Relaxed structures: Bi2Sb2SeTe5

In Bi2Sb2SeTe5, one Bi atom in 6 was replaced by Mn, Sn or Pb. All runs used one cell of 30 atoms, in which the atoms and the lattice relaxed.

Bi2Sb2SeTe5 (C2/m), relaxed in r2SCAN+D3(BJ):
{"group": "C2/m", "cell": {"a": 7.435, "b": 4.29, "c": 20.757, "beta": 96.84}, "sites": [["Bi", "4i", 0.1962, 0.5, 0.0898], ["Sb", "4i", 0.1984, 0, 0.5956], ["Se", "2a", 0, 0, 0], ["Te", "2d", 0, 0.5, 0.5], ["Te", "4i", 0.1076, 0, 0.3225], ["Te", "4i", 0.1085, 0.5, 0.8247]]}

Bi2Sb2SeTe5 (C2/m), relaxed in r2SCAN+rVV10:
{"group": "C2/m", "cell": {"a": 7.439, "b": 4.293, "c": 20.764, "beta": 96.84}, "sites": [["Bi", "4i", 0.1961, 0.5, 0.0898], ["Sb", "4i", 0.1984, 0, 0.5957], ["Se", "2a", 0, 0, 0], ["Te", "2d", 0, 0.5, 0.5], ["Te", "4i", 0.1075, 0, 0.3222], ["Te", "4i", 0.1085, 0.5, 0.8247]]}

Mn substituting for Bi in Bi2Sb2SeTe5 (C2/m), 1 in 6, spin-polarized, relaxed in r2SCAN+D3(BJ):
30
Lattice="0.0035 -7.3665 -0.0045 -6.3847 3.6862 0.009 2.1487 -1.2406 -20.385" pbc="T T T"
Bi 0.031 -0.018 -18.66
Bi -2.115 -3.68 -18.638
Bi -4.252 -0.009 -18.633
Te -2.113 1.22 -16.898
Te -4.24 -2.461 -16.833
Te 0.015 -2.464 -16.838
Te 0.013 -4.914 -13.852
Te -2.119 -1.234 -13.847
Te -4.248 2.453 -13.846
Sb -2.117 -3.693 -12.142
Sb -4.241 -0.001 -12.138
Sb 0.011 -0.006 -12.129
Te 0.019 -2.462 -10.154
Te -2.119 1.223 -10.152
Te -4.24 -2.465 -10.149
Sb 0.02 -4.92 -8.158
Sb -2.11 -1.237 -8.153
Sb -4.245 2.451 -8.145
Te -2.095 -3.686 -6.449
Te -4.237 -0.023 -6.445
Te 0.005 -0.003 -6.443
Te -4.255 -2.664 -3.475
Te 0.183 -2.349 -3.48
Te -2.284 1.319 -3.511
Bi 0.002 -4.915 -1.939
Bi -2.124 -1.225 -1.935
Mn -4.247 2.452 -1.664
Se -2.309 -3.781 -0.148
Se -4.261 0.21 -0.143
Se -6.247 3.607 -0.11

Mn substituting for Bi in Bi2Sb2SeTe5 (C2/m), 1 in 6, spin-polarized, relaxed in rVV10:
30
Lattice="0.0029 -7.5448 -0.0023 -6.5384 3.7749 0.0046 2.1901 -1.2645 -20.2478" pbc="T T T"
Bi -2.176 -3.762 -18.474
Bi -4.366 -0.005 -18.472
Bi 0.031 -0.018 -18.498
Te 0.005 -2.52 -16.652
Te -2.172 1.254 -16.717
Te -4.351 -2.514 -16.65
Te 0.005 -5.032 -13.857
Te -2.176 -1.258 -13.855
Te -4.354 2.514 -13.855
Sb -2.174 -3.777 -12.125
Sb -4.351 0.001 -12.123
Sb 0.002 -0.001 -12.107
Te -4.349 -2.522 -10.095
Te 0.013 -2.517 -10.097
Te -2.182 1.26 -10.101
Sb 0.009 -5.034 -8.063
Sb -2.172 -1.261 -8.061
Sb -4.359 2.517 -8.034
Te -2.146 -3.76 -6.331
Te -4.352 -0.032 -6.328
Te -0.018 0.011 -6.315
Te -4.351 -2.788 -3.46
Te 0.242 -2.383 -3.463
Te -2.373 1.37 -3.51
Bi 0.009 -5.035 -1.936
Bi -2.17 -1.26 -1.934
Mn -4.345 2.509 -1.674
Se -2.406 -3.901 -0.185
Se -4.36 0.264 -0.182
Se -6.36 3.672 -0.142

Mn substituting for Bi in Bi2Sb2SeTe5 (C2/m), 1 in 6, spin-polarized, relaxed in r2SCAN+rVV10:
30
Lattice="0.0023 -7.3723 -0.0033 -6.388 3.6881 0.0066 2.1442 -1.238 -20.3981" pbc="T T T"
Bi -2.121 -3.679 -18.651
Bi 0.025 -0.014 -18.669
Bi -4.261 -0.008 -18.648
Te -2.118 1.223 -16.909
Te -4.248 -2.461 -16.844
Te 0.009 -2.463 -16.847
Te 0.01 -4.917 -13.865
Te -2.122 -1.235 -13.862
Te -4.252 2.455 -13.862
Sb -2.121 -3.695 -12.154
Sb -4.246 0 -12.15
Sb 0.009 -0.005 -12.141
Te -4.246 -2.466 -10.158
Te 0.015 -2.462 -10.162
Te -2.123 1.226 -10.161
Sb 0.015 -4.922 -8.163
Sb -2.116 -1.236 -8.16
Sb -4.25 2.454 -8.152
Te -2.101 -3.686 -6.452
Te -4.244 -0.022 -6.449
Te 0 0 -6.446
Te -4.258 -2.664 -3.479
Te 0.18 -2.353 -3.483
Te -2.291 1.323 -3.507
Bi 0.001 -4.917 -1.935
Bi -2.127 -1.227 -1.932
Mn -4.253 2.455 -1.664
Se -2.307 -3.782 -0.143
Se -4.264 0.205 -0.14
Se -6.242 3.604 -0.116

Sn substituting for Bi in Bi2Sb2SeTe5 (C2/m), 1 in 6, relaxed in r2SCAN+D3(BJ):
30
Lattice="0.002 -7.4051 -0.0026 -6.4161 3.7043 0.0053 2.1503 -1.2415 -20.4918" pbc="T T T"
Bi -2.128 -3.696 -18.662
Bi -4.277 -0.01 -18.659
Bi 0.023 -0.013 -18.667
Te -4.264 -2.477 -16.873
Te 0.015 -2.474 -16.876
Te -2.123 1.225 -16.901
Te 0.001 -4.941 -13.92
Te -2.135 -1.231 -13.917
Te -4.271 2.466 -13.912
Sb -2.132 -3.705 -12.218
Sb -4.271 -0.002 -12.215
Sb 0.002 -0.001 -12.215
Te -4.269 -2.474 -10.235
Te 0.01 -2.471 -10.238
Te -2.134 1.232 -10.241
Sb 0.01 -4.94 -8.256
Sb -2.131 -1.24 -8.254
Sb -4.273 2.467 -8.252
Te -2.12 -3.703 -6.555
Te -4.267 -0.013 -6.553
Te 0.004 -0.002 -6.555
Te -4.277 -2.51 -3.588
Te 0.037 -2.446 -3.591
Te -2.182 1.26 -3.593
Bi 0.002 -4.937 -1.886
Bi -2.138 -1.234 -1.884
Sn -4.278 2.47 -1.817
Se -2.176 -3.722 -0.019
Se -4.279 0.044 -0.017
Se -6.377 3.682 -0.013

Sn substituting for Bi in Bi2Sb2SeTe5 (C2/m), 1 in 6, relaxed in rVV10:
30
Lattice="0.0019 -7.5798 -0.0032 -6.5671 3.7915 0.0065 2.2039 -1.2724 -20.382" pbc="T T T"
Se 0.005 -5.067 -20.378
Se -2.174 -1.26 -20.375
Se -4.349 2.511 -20.369
Bi -2.176 -3.791 -18.521
Bi -4.37 -0.008 -18.518
Bi 0.023 -0.013 -18.529
Te -4.361 -2.537 -16.707
Te 0.019 -2.535 -16.71
Te -2.168 1.252 -16.714
Te 0.001 -5.056 -13.945
Te -2.187 -1.261 -13.941
Te -4.372 2.524 -13.936
Sb -2.181 -3.79 -12.217
Sb -4.374 -0.004 -12.213
Sb 0.002 -0.001 -12.213
Te -4.369 -2.53 -10.186
Te 0.009 -2.531 -10.19
Te -2.182 1.26 -10.191
Sb 0.009 -5.056 -8.159
Sb -2.182 -1.268 -8.156
Sb -4.373 2.525 -8.157
Te -2.172 -3.793 -6.432
Te -4.366 -0.011 -6.429
Te 0.007 -0.004 -6.431
Te -2.215 1.279 -3.653
Te -4.376 -2.55 -3.646
Te 0.023 -2.515 -3.649
Bi 0.004 -5.054 -1.907
Bi -2.186 -1.265 -1.904
Sn -4.376 2.527 -1.855

Sn substituting for Bi in Bi2Sb2SeTe5 (C2/m), 1 in 6, relaxed in r2SCAN+rVV10:
30
Lattice="0.0021 -7.4087 -0.0023 -6.4192 3.7061 0.0045 2.1495 -1.241 -20.5109" pbc="T T T"
Bi -2.131 -3.696 -18.682
Bi -4.281 -0.009 -18.679
Bi 0.02 -0.012 -18.686
Te -4.269 -2.476 -16.892
Te 0.012 -2.474 -16.894
Te -2.126 1.228 -16.918
Te 0 -4.943 -13.935
Te -2.136 -1.231 -13.933
Te -4.274 2.468 -13.929
Sb -2.133 -3.706 -12.231
Sb -4.274 -0.002 -12.228
Sb 0.002 -0.001 -12.228
Te -2.136 1.233 -10.252
Te -4.272 -2.474 -10.246
Te 0.009 -2.472 -10.248
Sb 0.009 -4.941 -8.264
Sb -2.133 -1.24 -8.261
Sb -4.276 2.469 -8.258
Te -2.122 -3.704 -6.559
Te -4.27 -0.012 -6.557
Te 0.003 -0.002 -6.559
Te -4.279 -2.512 -3.59
Te 0.038 -2.447 -3.592
Te -2.184 1.261 -3.595
Bi 0.002 -4.939 -1.886
Bi -2.139 -1.234 -1.884
Sn -4.28 2.471 -1.814
Se -2.178 -3.724 -0.019
Se -4.281 0.045 -0.017
Se -6.379 3.683 -0.013

Pb substituting for Bi in Bi2Sb2SeTe5 (C2/m), 1 in 6, relaxed in r2SCAN+D3(BJ):
30
Lattice="0 -7.4231 -0.011 -6.4286 3.7115 0.022 2.1917 -1.2654 -20.43" pbc="T T T"
Se 0.071 -4.963 -20.392
Se -2.095 -1.292 -20.381
Se 2.162 -1.248 -20.39
Bi -2.093 -3.746 -18.582
Bi -4.231 -0.027 -18.571
Bi 0.046 -0.027 -18.587
Te -4.23 -2.507 -16.796
Te 0.056 -2.506 -16.807
Te -2.087 1.205 -16.777
Te 0.015 -4.96 -13.886
Te -2.126 -1.244 -13.875
Te -4.269 2.465 -13.863
Sb -2.124 -3.722 -12.186
Sb -4.267 -0.011 -12.175
Sb 0.018 -0.01 -12.182
Te -4.257 -2.485 -10.205
Te 0.024 -2.494 -10.216
Te -2.111 1.219 -10.207
Sb 0.035 -4.968 -8.228
Sb -2.108 -1.258 -8.217
Sb -4.252 2.455 -8.216
Te -2.115 -3.738 -6.529
Te -4.248 -0.011 -6.518
Te 0.052 -0.03 -6.535
Te -0.059 -2.496 -3.651
Te -4.296 -2.412 -3.64
Te -2.111 1.219 -3.643
Bi -0.01 -4.946 -1.913
Bi -2.15 -1.23 -1.902
Pb -4.294 2.479 -1.818

Pb substituting for Bi in Bi2Sb2SeTe5 (C2/m), 1 in 6, relaxed in rVV10:
30
Lattice="0.0037 -7.5953 -0.0106 -6.5833 3.8009 0.0213 2.2427 -1.2948 -20.37" pbc="T T T"
Se 0.082 -5.076 -20.325
Se -2.142 -1.327 -20.314
Se 2.209 -1.276 -20.323
Bi -2.144 -3.83 -18.496
Bi -4.335 -0.023 -18.485
Bi 0.046 -0.027 -18.5
Te -4.33 -2.563 -16.679
Te 0.059 -2.564 -16.69
Te -2.136 1.233 -16.661
Te 0.012 -5.071 -13.938
Te -2.182 -1.269 -13.927
Te -4.376 2.526 -13.913
Sb -2.178 -3.803 -12.21
Sb -4.375 -0.007 -12.2
Sb 0.011 -0.006 -12.206
Te 0.023 -2.551 -10.188
Te -4.359 -2.539 -10.177
Te -2.163 1.249 -10.183
Sb 0.036 -5.084 -8.156
Sb -2.159 -1.283 -8.145
Sb -4.357 2.515 -8.138
Te -2.164 -3.822 -6.428
Te -4.352 -0.009 -6.417
Te 0.053 -0.031 -6.433
Te -0.048 -2.554 -3.698
Te -4.392 -2.476 -3.688
Te -2.165 1.25 -3.692
Bi -0.003 -5.065 -1.936
Bi -2.195 -1.259 -1.926
Pb -4.391 2.535 -1.83

Pb substituting for Bi in Bi2Sb2SeTe5 (C2/m), 1 in 6, relaxed in r2SCAN+rVV10:
30
Lattice="-0.0004 -7.4279 -0.0104 -6.4322 3.7136 0.0208 2.1899 -1.2643 -20.4383" pbc="T T T"
Se 0.067 -4.962 -20.401
Se -2.102 -1.291 -20.39
Se 2.158 -1.246 -20.398
Bi -2.099 -3.745 -18.593
Bi -4.238 -0.024 -18.582
Bi 0.042 -0.024 -18.597
Te -4.239 -2.506 -16.804
Te 0.051 -2.504 -16.814
Te -2.093 1.208 -16.784
Te 0.016 -4.964 -13.896
Te -2.126 -1.246 -13.885
Te -4.271 2.466 -13.874
Sb -2.124 -3.726 -12.193
Sb -4.268 -0.012 -12.183
Sb 0.02 -0.012 -12.189
Te -4.261 -2.487 -10.21
Te 0.023 -2.494 -10.22
Te -2.112 1.22 -10.212
Sb 0.033 -4.971 -8.229
Sb -2.111 -1.257 -8.219
Sb -4.256 2.457 -8.217
Te -2.119 -3.74 -6.527
Te -4.253 -0.01 -6.517
Te 0.049 -0.029 -6.532
Te -0.058 -2.497 -3.652
Te -4.299 -2.416 -3.642
Te -2.112 1.22 -3.645
Bi -0.009 -4.95 -1.912
Bi -2.151 -1.231 -1.902
Pb -4.296 2.48 -1.818
